Relaxed structures: SrGe2P2

In SrGe2P2, one P atom in 14 was replaced by C, Si or S. All runs used one cell of 35 atoms, in which the atoms and the lattice relaxed.

SrGe2P2 (R-3m), relaxed in rev-vdW-DF2 (CP2K):
{"group": "R-3m", "cell": {"a": 3.942, "c": 25.667}, "sites": [["Ge", "6c", 0, 0, 0.2085], ["P", "6c", 0, 0, 0.4118], ["Sr", "3a", 0, 0, 0]]}

C substituting for P in SrGe2P2 (R-3m), 1 in 14, relaxed in r2SCAN+rVV10 (our DFT code):
{"group": "R3", "cell": {"a": 10.119, "c": 25.168}, "sites": [["C", "3a", 0, 0, 0.8729], ["Ge", "3a", 0, 0, 0.0788], ["Ge", "3a", 0, 0, 0.4916], ["Ge", "9b", 0.0473, 0.2369, 0.7463], ["Ge", "9b", 0.0522, 0.2406, 0.1594], ["Ge", "9b", 0.1429, 0.7137, 0.0789], ["Ge", "9b", 0.172, 0.7063, 0.4973], ["P", "3a", 0, 0, 0.7], ["P", "9b", 0.0447, 0.2384, 0.3664], ["P", "9b", 0.0496, 0.2409, 0.5376], ["P", "9b", 0.1431, 0.715, 0.7], ["P", "9b", 0.1437, 0.7189, 0.871], ["Sr", "3a", 0, 0, 0.2855], ["Sr", "9b", 0.0455, 0.2277, 0.9481], ["Sr", "9b", 0.1439, 0.7169, 0.2852]]}

C substituting for P in SrGe2P2 (R-3m), 1 in 14, relaxed in rVV10 (our DFT code):
{"group": "R3", "cell": {"a": 10.315, "c": 25.966}, "sites": [["C", "3a", 0, 0, 0.8766], ["Ge", "3a", 0, 0, 0.076], ["Ge", "3a", 0, 0, 0.4943], ["Ge", "9b", 0.0474, 0.2375, 0.7434], ["Ge", "9b", 0.0523, 0.2406, 0.162], ["Ge", "9b", 0.1421, 0.7129, 0.0763], ["Ge", "9b", 0.172, 0.7062, 0.5002], ["P", "3a", 0, 0, 0.6973], ["P", "9b", 0.0443, 0.2381, 0.3636], ["P", "9b", 0.0494, 0.2406, 0.5403], ["P", "9b", 0.1429, 0.7148, 0.6972], ["P", "9b", 0.1442, 0.7193, 0.8737], ["Sr", "3a", 0, 0, 0.2854], ["Sr", "9b", 0.0452, 0.2277, 0.9484], ["Sr", "9b", 0.1437, 0.7168, 0.2851]]}

C substituting for P in SrGe2P2 (R-3m), 1 in 14, relaxed in rev-vdW-DF2 (CP2K):
{"group": "R3", "cell": {"a": 10.292, "c": 25.65}, "sites": [["C", "3a", 0, 0, 0.1244], ["Ge", "3a", 0, 0, 0.5066], ["Ge", "3a", 0, 0, 0.9229], ["Ge", "9b", 0.0398, 0.8376, 0.1677], ["Ge", "9b", 0.0452, 0.8077, 0.5891], ["Ge", "9b", 0.1428, 0.4288, 0.9224], ["Ge", "9b", 0.1451, 0.4261, 0.5057], ["P", "3a", 0, 0, 0.3025], ["P", "9b", 0.0483, 0.8096, 0.9691], ["P", "9b", 0.0524, 0.8107, 0.7933], ["P", "9b", 0.1394, 0.4289, 0.3028], ["P", "9b", 0.1423, 0.4258, 0.1267], ["Sr", "3a", 0, 0, 0.7146], ["Sr", "9b", 0.0504, 0.8106, 0.3815], ["Sr", "9b", 0.1508, 0.4389, 0.7181]]}

Si substituting for P in SrGe2P2 (R-3m), 1 in 14, relaxed in r2SCAN+rVV10 (our DFT code):
{"group": "R3", "cell": {"a": 10.216, "c": 25.344}, "sites": [["Ge", "3a", 0, 0, 0.0784], ["Ge", "3a", 0, 0, 0.4925], ["Ge", "9b", 0.0466, 0.2374, 0.159], ["Ge", "9b", 0.0472, 0.2384, 0.7454], ["Ge", "9b", 0.14, 0.7106, 0.0794], ["Ge", "9b", 0.1434, 0.7143, 0.494], ["P", "3a", 0, 0, 0.7001], ["P", "9b", 0.0472, 0.2367, 0.5375], ["P", "9b", 0.0478, 0.238, 0.3665], ["P", "9b", 0.1424, 0.714, 0.7001], ["P", "9b", 0.1431, 0.7134, 0.8708], ["Si", "3a", 0, 0, 0.8708], ["Sr", "3a", 0, 0, 0.2855], ["Sr", "9b", 0.0474, 0.239, 0.9526], ["Sr", "9b", 0.1421, 0.7136, 0.2856]]}

Si substituting for P in SrGe2P2 (R-3m), 1 in 14, relaxed in rVV10 (our DFT code):
{"group": "R3", "cell": {"a": 10.416, "c": 26.12}, "sites": [["Ge", "3a", 0, 0, 0.5044], ["Ge", "3a", 0, 0, 0.9243], ["Ge", "9b", 0.0446, 0.8071, 0.5902], ["Ge", "9b", 0.0479, 0.8099, 0.1703], ["Ge", "9b", 0.1424, 0.4287, 0.924], ["Ge", "9b", 0.1427, 0.4293, 0.5047], ["P", "3a", 0, 0, 0.3027], ["P", "9b", 0.0469, 0.8096, 0.793], ["P", "9b", 0.0475, 0.8093, 0.9693], ["P", "9b", 0.143, 0.4284, 0.303], ["P", "9b", 0.1436, 0.4296, 0.1262], ["Si", "3a", 0, 0, 0.1269], ["Sr", "3a", 0, 0, 0.7145], ["Sr", "9b", 0.047, 0.8089, 0.381], ["Sr", "9b", 0.142, 0.4278, 0.714]]}

Si substituting for P in SrGe2P2 (R-3m), 1 in 14, relaxed in rev-vdW-DF2 (CP2K):
{"group": "R3", "cell": {"a": 10.393, "c": 25.79}, "sites": [["Ge", "3a", 0, 0, 0.2199], ["Ge", "3a", 0, 0, 0.6376], ["Ge", "9b", 0.0443, 0.8069, 0.3034], ["Ge", "9b", 0.0476, 0.8105, 0.8855], ["Ge", "9b", 0.1424, 0.4286, 0.6372], ["Ge", "9b", 0.1428, 0.4293, 0.2201], ["P", "3a", 0, 0, 0.0167], ["P", "9b", 0.047, 0.8097, 0.5076], ["P", "9b", 0.0475, 0.8092, 0.6834], ["P", "9b", 0.143, 0.4285, 0.0169], ["P", "9b", 0.1437, 0.4296, 0.8409], ["Si", "3a", 0, 0, 0.8414], ["Sr", "3a", 0, 0, 0.4288], ["Sr", "9b", 0.0471, 0.809, 0.0953], ["Sr", "9b", 0.142, 0.4278, 0.4283]]}

S substituting for P in SrGe2P2 (R-3m), 1 in 14, relaxed in r2SCAN+rVV10 (our DFT code):
{"group": "R3", "cell": {"a": 10.33, "c": 24.962}, "sites": [["Ge", "3a", 0, 0, 0.3504], ["Ge", "3a", 0, 0, 0.936], ["Ge", "9b", 0.042, 0.2358, 0.0165], ["Ge", "9b", 0.048, 0.2381, 0.6033], ["Ge", "9b", 0.1244, 0.7195, 0.3479], ["Ge", "9b", 0.1403, 0.713, 0.9347], ["P", "3a", 0, 0, 0.5584], ["P", "9b", 0.046, 0.2387, 0.2244], ["P", "9b", 0.0476, 0.2359, 0.3953], ["P", "9b", 0.14, 0.7081, 0.7285], ["P", "9b", 0.1438, 0.715, 0.5571], ["S", "3a", 0, 0, 0.7325], ["Sr", "3a", 0, 0, 0.1436], ["Sr", "9b", 0.048, 0.2371, 0.8084], ["Sr", "9b", 0.1441, 0.7147, 0.1436]]}

S substituting for P in SrGe2P2 (R-3m), 1 in 14, relaxed in rVV10 (our DFT code):
{"group": "R3", "cell": {"a": 10.528, "c": 25.742}, "sites": [["Ge", "3a", 0, 0, 0.3527], ["Ge", "3a", 0, 0, 0.9333], ["Ge", "9b", 0.0431, 0.2367, 0.019], ["Ge", "9b", 0.0481, 0.2388, 0.6004], ["Ge", "9b", 0.1259, 0.7189, 0.351], ["Ge", "9b", 0.1401, 0.7126, 0.9324], ["P", "3a", 0, 0, 0.5554], ["P", "9b", 0.0458, 0.2383, 0.2216], ["P", "9b", 0.0479, 0.2364, 0.398], ["P", "9b", 0.1397, 0.7084, 0.7313], ["P", "9b", 0.144, 0.7152, 0.5543], ["S", "3a", 0, 0, 0.7349], ["Sr", "3a", 0, 0, 0.1434], ["Sr", "9b", 0.0482, 0.2374, 0.8085], ["Sr", "9b", 0.1442, 0.7147, 0.1436]]}

S substituting for P in SrGe2P2 (R-3m), 1 in 14, relaxed in rev-vdW-DF2 (CP2K):
{"group": "R3", "cell": {"a": 10.505, "c": 25.433}, "sites": [["Ge", "3a", 0, 0, 0.3516], ["Ge", "3a", 0, 0, 0.9344], ["Ge", "9b", 0.0434, 0.2366, 0.0181], ["Ge", "9b", 0.0481, 0.2385, 0.6015], ["Ge", "9b", 0.127, 0.7186, 0.35], ["Ge", "9b", 0.1409, 0.7135, 0.9333], ["P", "3a", 0, 0, 0.5559], ["P", "9b", 0.0462, 0.2386, 0.2219], ["P", "9b", 0.0477, 0.2364, 0.3976], ["P", "9b", 0.14, 0.7089, 0.7311], ["P", "9b", 0.1441, 0.7152, 0.5546], ["S", "3a", 0, 0, 0.7336], ["Sr", "3a", 0, 0, 0.1435], ["Sr", "9b", 0.0482, 0.2374, 0.8086], ["Sr", "9b", 0.1441, 0.7145, 0.1436]]}
